Computed properties of Mo7CrN8 (Pmm2)

The starting structure is that of MoN (P6_3/mmc), with 1/8 of the Mo replaced by Cr in one ordered arrangement.

Method
PBEsol: plane-wave DFT (VASP), gave the structure
MACE-MPA-0: machine-learned potential, relaxed for itself

Computing times, on virtual CPUs of a shared server
Method | k-points | One run
PBEsol (VASP) | 11×3×6 | not given
r2SCAN (Quantum ESPRESSO) | 11×3×6 | 13 min on 16 CPUs
MACE-MPA-0 | n/a | under 1 s on 1 CPU
One run is the wall time to compute the 16-atom cell from scratch, at fixed geometry with those k-points, plus any analysis of its bands, orbitals and charges, which differs between methods.

The properties listed below are for a state with no moment on Cr. The density of states is a broadened average over interpolated bands, and can be 20% or more from the value at the Fermi level itself.

Structure
The crystal is orthorhombic, Pmm2 (No. 25), with a = 2.811 Å, b = 11.209 Å, c = 4.869 Å. Its sites are N 2g (0, 0.1223, 0.666), 2h (1/2, 0.3831, 0.839), 2h (1/2, 0.1221, 0.166), 2g (0, 0.3825, 0.328); Cr 1b (0, 1/2, 0.002); Mo 1a (0, 0, 0.999), 2g (0, 0.2552, 0.001), 1c (1/2, 0, 0.499), 1d (1/2, 1/2, 0.501), 2h (1/2, 0.2525, 0.500).

Properties
Property | PBEsol | MACE-MPA-0
Formation energy (eV/atom) | −0.630 | −0.409
Volume per atom (Å³) | 9.59 | 9.75
Bulk modulus (GPa) | n/a | 403
Density of states within 0.4 eV of E_F (states/eV per atom) | 0.47 | n/a

It has no band gap in PBEsol, and the states at the Fermi level are mainly Mo d and Cr d.

Stability
At 0 K, MACE-MPA-0 finds no imaginary vibration in a supercell of 64 atoms.